Computed properties of Mg4AsSe2I (I-4)

This crystal was built from Cd4AsSe2I (I-42m) by rearranging the As and Se atoms into a pattern of space group I-4, then replacing Cd by Mg.

HSE06: hybrid DFT (VASP), gave the structure
r2SCAN: meta-GGA DFT (VASP), relaxed for itself
PET-OMat-S: machine-learned potential, relaxed for itself

Computing times, on virtual CPUs of a shared Intel Xeon server
Method | k-points | One run
HSE06 (VASP) | 3×3×3 | 5.3 min on 2 CPUs
r2SCAN (VASP) | 6×6×6 | 3 min on 2 CPUs
rSCAN (VASP) | 6×6×6 | 7.5 min on 1 CPU
HLE17 (VASP) | 6×6×6 | 7.9 min on 1 CPU
SCAN0 (VASP) | 3×3×3 | 2.9 min on 2 CPUs
PET-OMat-S | n/a | under 1 s on 1 CPU
One run is the wall time to compute the 8-atom cell from scratch, at fixed geometry with those k-points, plus any analysis of its bands, orbitals and charges, which differs between methods. Semilocal runs correct the energies, forces and stresses of HSE06 (VASP) for a coarse k-mesh, and a single run's time leaves them out.

Spin-orbit coupling is left out of the properties listed below, though the crystal holds I. The formation energy's elemental references include the I2 molecule. The HSE06 k-mesh is coarse, which can put its gap about 0.05 eV off.

The crystal is tetragonal, I-4 (No. 82), with a = 6.119 Å, c = 12.245 Å. Its sites are Se 2a (0, 0, 0), 2c (0, 1/2, 1/4); As 2d (1/2, 0, 1/4); Mg 8g (0.228, 0.217, 0.1401); I 2b (0, 0, 1/2). Mg has 1 As at 2.52, 1 I at 2.95 and 2 Se at 2.58 to 2.60 Å.

Property | Method and value
Band gap (eV) | HSE06 gives 2.69, r2SCAN gives 2.46
Formation energy (eV/atom) | HSE06 gives −1.105, r2SCAN gives −1.161, PET-OMat-S gives −0.968
Volume per atom (Å³) | HSE06 gives 28.66, r2SCAN gives 28.55, PET-OMat-S gives 29.44
Bulk modulus (GPa) | PET-OMat-S gives 36
Harmonic-mean electron mass (m_e) | r2SCAN gives 0.197

In HSE06 the gap is nearly direct; the conduction edge is mainly Mg s, Se s and As s. SCAN0 typically makes a semiconductor's gap 0.7 eV too wide. The hybrid SCAN0 in the program VASP disagrees on the band gap, giving 3.63 eV. Local-orbital LDA in the program GPAW disagrees on the band gap, giving 1.64 eV.

At 0 K, PET-OMat-S finds no imaginary vibration in a supercell of 64 atoms.